Relaxed structures: Mg2C3

In Mg2C3, one Mg atom in 12 was replaced by Ga or Au. All runs used one cell of 30 atoms, in which the atoms and the lattice relaxed.

Mg2C3 (Pnnm), relaxed in vdW-DF2 (VASP):
{"group": "Pnnm", "cell": {"a": 5.322, "b": 6.489, "c": 3.753}, "sites": [["C", "2a", 0, 0, 0], ["C", "4g", 0.2044, 0.8822, 0], ["Mg", "4g", 0.1054, 0.7077, 0.5]]}

Ga substituting for Mg in Mg2C3 (Pnnm), 1 in 12, relaxed in r2SCAN (VASP):
30
Lattice="-0.0619 -6.3663 -0.0001 -5.2748 -0.0506 -3.6761 5.2775 0.0505 -7.356" pbc="T T T"
C 1.58 -3.975 -9.31
Mg -0.586 -4.537 -9.208
Mg 0.55 -1.871 -9.215
C -1.166 -5.632 -7.357
C 4.074 -5.612 -7.356
Mg 1.993 -5.017 -7.373
Mg -2.104 -1.336 -7.375
C 1.091 -0.747 -7.375
C -0.003 -0.002 -7.367
C 5.215 0.007 -7.355
Mg 3.173 -1.343 -7.348
Mg -0.602 -4.485 -5.537
C 1.494 -3.886 -5.526
C -2.647 -3.192 -5.497
C 2.608 -3.159 -5.515
C -1.574 -2.419 -5.531
C 3.721 -2.435 -5.505
Mg 0.526 -1.827 -5.52
C -3.697 -4.026 -5.387
C -0.12 -6.317 -3.67
C -1.204 -5.547 -3.669
Ga -3.213 -5.127 -3.669
Mg 2.016 -4.981 -3.664
Mg -2.072 -1.373 -3.666
C -4.152 -0.713 -3.671
C 1.042 -0.689 -3.67
C -2.626 -3.214 -1.856
Mg -0.57 -4.516 -1.796
C -1.533 -2.469 -1.837
Mg 0.563 -1.847 -1.819

Ga substituting for Mg in Mg2C3 (Pnnm), 1 in 12, relaxed in PBEsol (VASP):
30
Lattice="-0.0517 -6.3551 -0.0004 -5.2875 -0.0421 -3.666 5.2893 0.0415 -7.3346" pbc="T T T"
C 1.589 -3.977 -9.3
Mg -0.578 -4.528 -9.173
Mg 0.557 -1.863 -9.194
Mg 2.006 -5.004 -7.352
Mg -2.115 -1.331 -7.362
C 1.102 -0.743 -7.356
C -1.167 -5.629 -7.334
C 4.087 -5.607 -7.333
Mg 3.178 -1.342 -7.324
C -0.003 -0.005 -7.344
C 5.236 0.023 -7.334
Mg -0.591 -4.487 -5.522
C 1.498 -3.877 -5.502
C -2.651 -3.19 -5.477
C 2.623 -3.156 -5.497
C -1.573 -2.422 -5.521
C 3.745 -2.438 -5.494
Mg 0.528 -1.821 -5.508
C -3.707 -4.023 -5.358
C -0.121 -6.31 -3.661
C -1.22 -5.551 -3.658
Ga -3.21 -5.121 -3.659
Mg -2.076 -1.376 -3.656
C -4.146 -0.677 -3.663
C 1.043 -0.685 -3.66
Mg 2.031 -4.976 -3.649
C -2.625 -3.206 -1.857
Mg -0.563 -4.513 -1.796
C -1.525 -2.465 -1.826
Mg 0.57 -1.839 -1.81

Ga substituting for Mg in Mg2C3 (Pnnm), 1 in 12, relaxed in vdW-DF2 (VASP):
30
Lattice="-0.058 -6.5613 -0.0027 -5.3209 -0.05 -3.7567 5.3245 0.0453 -7.5185" pbc="T T T"
Mg -0.571 -4.667 -9.406
C 1.589 -4.043 -9.361
C 2.659 -3.237 -9.352
Mg 0.524 -1.953 -9.37
C -1.137 -5.796 -7.524
C 4.175 -5.763 -7.513
Mg 2.054 -5.207 -7.504
Mg -2.116 -1.369 -7.53
Mg 3.211 -1.38 -7.51
C 1.089 -0.775 -7.521
C 5.248 -0.051 -7.517
C 0.006 -0.003 -7.523
Mg -0.602 -4.608 -5.664
C -3.716 -4.075 -5.66
C 1.532 -4.035 -5.653
C -2.657 -3.255 -5.683
C 2.623 -3.272 -5.634
C -1.59 -2.466 -5.647
C 3.713 -2.509 -5.617
Mg 0.544 -1.9 -5.64
C -0.062 -6.527 -3.762
C -1.082 -5.671 -3.751
Mg 2.049 -5.171 -3.78
Mg -2.152 -1.386 -3.757
C -4.33 -0.943 -3.759
C 1.063 -0.757 -3.769
Ga -3.256 -5.252 -3.748
C -1.584 -2.517 -1.897
Mg 0.533 -1.924 -1.915
Mg -0.56 -4.627 -1.84

Au substituting for Mg in Mg2C3 (Pnnm), 1 in 12, spin-polarized, relaxed in r2SCAN (VASP):
30
Lattice="0.0004 -6.5048 0.0053 -5.3167 0.0037 -3.6486 5.3122 0.0062 -7.2884" pbc="T T T"
Mg -0.57 -4.613 -9.165
C 1.536 -3.956 -9.125
Mg 0.517 -1.9 -9.114
C -0.022 -6.489 -7.285
C 4.118 -5.771 -7.288
C -1.099 -5.717 -7.293
Mg 2.05 -5.181 -7.317
Mg -2.06 -1.323 -7.294
Mg 3.181 -1.324 -7.283
C 1.055 -0.76 -7.287
C 5.227 0.002 -7.294
Mg -0.58 -4.577 -5.454
C 1.546 -4.007 -5.476
C -3.742 -3.936 -5.453
C 2.642 -3.265 -5.472
C 3.736 -2.519 -5.469
Mg 0.587 -1.905 -5.452
C -2.639 -3.195 -5.446
C -1.539 -2.462 -5.444
Au -3.017 -5.278 -3.685
C -4.343 -0.798 -3.651
C -0.926 -5.712 -3.6
Mg 2.083 -5.173 -3.626
Mg -2.165 -1.283 -3.637
C 1.179 -0.796 -3.646
C 0.089 -0.039 -3.631
C -2.674 -3.223 -1.838
C -1.574 -2.49 -1.838
Mg 0.541 -1.892 -1.842
Mg -0.543 -4.589 -1.747

Au substituting for Mg in Mg2C3 (Pnnm), 1 in 12, spin-polarized, relaxed in PBEsol (VASP):
30
Lattice="-0.0019 -6.5078 0.0051 -5.3192 0.0018 -3.6272 5.3163 0.0079 -7.248" pbc="T T T"
Mg -0.562 -4.613 -9.116
C 1.546 -3.971 -9.097
Mg 0.529 -1.909 -9.068
C -1.104 -5.719 -7.254
Mg 2.05 -5.183 -7.283
Mg -2.065 -1.317 -7.257
C -0.022 -6.492 -7.245
C 5.237 -6.495 -7.248
C 4.115 -5.776 -7.249
Mg 3.183 -1.322 -7.245
C 1.061 -0.762 -7.247
Mg -0.589 -4.573 -5.424
C -3.742 -3.96 -5.397
C 1.543 -4.006 -5.441
C 2.646 -3.266 -5.44
C -2.643 -3.204 -5.412
C -1.542 -2.463 -5.422
C 3.746 -2.522 -5.441
Mg 0.579 -1.908 -5.421
C -0.964 -5.726 -3.587
Au -3.037 -5.273 -3.647
Mg 2.085 -5.177 -3.596
Mg -2.156 -1.286 -3.616
C -4.32 -0.776 -3.627
C 1.173 -0.786 -3.624
C 0.073 -0.034 -3.613
C -2.669 -3.229 -1.832
C -1.566 -2.491 -1.821
Mg 0.548 -1.899 -1.823
Mg -0.548 -4.588 -1.741
